Relaxed structures: Pb4SSeTe2

One point defect at a time was put into Pb4SSeTe2: Se vacancy; Pb vacancy (next to 3 Se and 3 Te); Te-on-Pb antisite (next to 3 Se and 3 Te). The perfect cell has 32 atoms. Its lattice was held, and the atoms relaxed.

A neutral Se vacancy in Pb4SSeTe2 (R-3m), 32-atom cell, relaxed in r2SCAN:
{"group": "R-3m", "cell": {"a": 8.915, "c": 43.618}, "sites": [["Pb", "6c", 0, 0, 0.1299], ["Pb", "6c", 0, 0, 0.3728], ["Pb", "18h", 0.0009, 0.5005, 0.8705], ["Pb", "18h", 0.007, 0.5035, 0.6283], ["S", "3b", 0, 0, 0.5], ["S", "9d", 0, 0.5, 0.5], ["Se", "9e", 0, 0.5, 0], ["Te", "6c", 0, 0, 0.2507], ["Te", "18h", 0.0013, 0.5006, 0.7509]]}

A neutral Se vacancy in Pb4SSeTe2 (R-3m), 32-atom cell, relaxed in PBEsol:
{"group": "R-3m", "cell": {"a": 8.792, "c": 43.07}, "sites": [["Pb", "6c", 0, 0, 0.1301], ["Pb", "6c", 0, 0, 0.3727], ["Pb", "18h", 0.001, 0.5005, 0.8702], ["Pb", "18h", 0.0079, 0.504, 0.6283], ["S", "3b", 0, 0, 0.5], ["S", "9d", 0, 0.5, 0.5], ["Se", "9e", 0, 0.5, 0], ["Te", "6c", 0, 0, 0.2512], ["Te", "18h", 0.001, 0.5005, 0.7511]]}

A neutral Pb vacancy (next to 3 Se and 3 Te) in Pb4SSeTe2 (R-3m), 32-atom cell, relaxed in r2SCAN:
{"group": "R3m", "cell": {"a": 8.915, "c": 43.618}, "sites": [["Pb", "3a", 0, 0, 0.1301], ["Pb", "3a", 0, 0, 0.3713], ["Pb", "3a", 0, 0, 0.876], ["Pb", "9b", 0.0034, 0.5017, 0.3719], ["Pb", "9b", 0.1667, 0.3335, 0.4634], ["Pb", "9b", 0.1674, 0.3348, 0.204], ["Pb", "9b", 0.1677, 0.3353, 0.9603], ["S", "3a", 0, 0, 0.4998], ["S", "9b", 0.1723, 0.3445, 0.8323], ["Se", "3a", 0, 0, 0.9996], ["Se", "9b", 0.0123, 0.5062, 0.0006], ["Te", "3a", 0, 0, 0.2484], ["Te", "3a", 0, 0, 0.751], ["Te", "9b", 0.0032, 0.5016, 0.2486], ["Te", "9b", 0.1667, 0.3334, 0.0845]]}

A neutral Pb vacancy (next to 3 Se and 3 Te) in Pb4SSeTe2 (R-3m), 32-atom cell, relaxed in PBEsol:
{"group": "R3m", "cell": {"a": 8.792, "c": 43.07}, "sites": [["Pb", "3a", 0, 0, 0.1243], ["Pb", "3a", 0, 0, 0.6293], ["Pb", "3a", 0, 0, 0.8701], ["Pb", "9b", 0.0007, 0.5003, 0.3734], ["Pb", "9b", 0.0008, 0.5004, 0.8698], ["Pb", "9b", 0.0015, 0.5008, 0.1296], ["Pb", "9b", 0.1684, 0.3368, 0.9615], ["S", "3a", 0, 0, 0.5], ["S", "9b", 0.0044, 0.5022, 0.5003], ["Se", "3a", 0, 0, 0.0003], ["Se", "9b", 0.1704, 0.3408, 0.3333], ["Te", "3a", 0, 0, 0.2489], ["Te", "3a", 0, 0, 0.7516], ["Te", "9b", 0.0002, 0.5001, 0.2487], ["Te", "9b", 0.1705, 0.3409, 0.0842]]}

A neutral Te-on-Pb antisite (next to 3 Se and 3 Te) in Pb4SSeTe2 (R-3m), 32-atom cell, relaxed in r2SCAN:
32
Lattice="-8.9152 0 0 4.4576 -7.7207 0 4.4576 -2.5736 14.5394" pbc="T T T"
Pb -6.708 -1.298 1.612
Pb 0.007 -5.141 1.669
Pb -2.221 -1.281 1.669
Te -4.458 -5.146 2.268
Te -2.246 -6.356 3.518
Te -4.4 -2.625 3.518
Te 0.02 -2.56 3.556
Te 1.575 -6.81 3.855
Pb 4.369 -7.768 5.62
Pb 2.142 -3.911 5.62
Pb -2.187 -3.835 5.735
Pb 0.003 -7.718 6.243
S 1.93 -1.458 7.052
S -4.426 -5.128 7.186
S 0.004 -5.018 7.197
S -2.116 -1.345 7.197
Pb 0.052 -2.542 8.908
Pb -2.296 -6.359 8.953
Pb 2.342 -6.367 9.005
Pb -4.427 -2.668 8.953
Te 0.026 -7.704 10.731
Te -2.221 -3.854 10.749
Te 4.5 -7.694 10.802
Te 2.272 -3.835 10.802
Pb 6.775 -8.955 12.89
Pb 2.209 -8.926 12.869
Pb 0.059 -5.203 12.869
Pb 4.516 -5.112 12.865
Se 2.343 -6.367 14.369
Se 0.028 -2.556 14.39
Se 0.05 -10.25 14.48
Se -2.167 -6.411 14.48

A neutral Te-on-Pb antisite (next to 3 Se and 3 Te) in Pb4SSeTe2 (R-3m), 32-atom cell, relaxed in PBEsol:
32
Lattice="-8.7923 0 0 4.3962 -7.6144 0 4.3962 -2.5381 14.3568" pbc="T T T"
Se -4.408 -7.47 0.081
Se -6.476 -3.887 0.081
Te -4.412 -5.084 1.721
Pb 0.003 -5.072 1.707
Pb -6.61 -1.277 1.687
Pb -2.194 -1.266 1.707
Te -2.372 -6.292 3.52
Te -4.438 -2.713 3.52
Te -0.02 -2.548 3.654
Te 2.021 -6.446 3.769
Pb 4.356 -7.615 5.608
Pb -2.21 -3.813 5.62
Pb 2.176 -3.84 5.608
Pb -0.006 -7.616 5.655
S -0.037 -5.139 7.146
S -2.273 -1.268 7.146
S 4.385 -5.081 7.169
S 2.122 -1.312 7.198
Pb -2.207 -6.337 8.762
Pb 2.193 -6.347 8.762
Pb -4.395 -2.547 8.762
Pb 0.027 -2.521 8.768
Te -0.008 -7.617 10.693
Te 4.396 -7.585 10.713
Te -2.135 -3.769 10.66
Te 2.222 -3.82 10.713
Pb 4.46 -5.038 12.638
Pb 6.596 -8.881 12.658
Pb 2.212 -8.831 12.673
Pb 0.051 -5.088 12.673
Se 2.406 -6.224 14.208
Se -0.015 -2.545 14.349
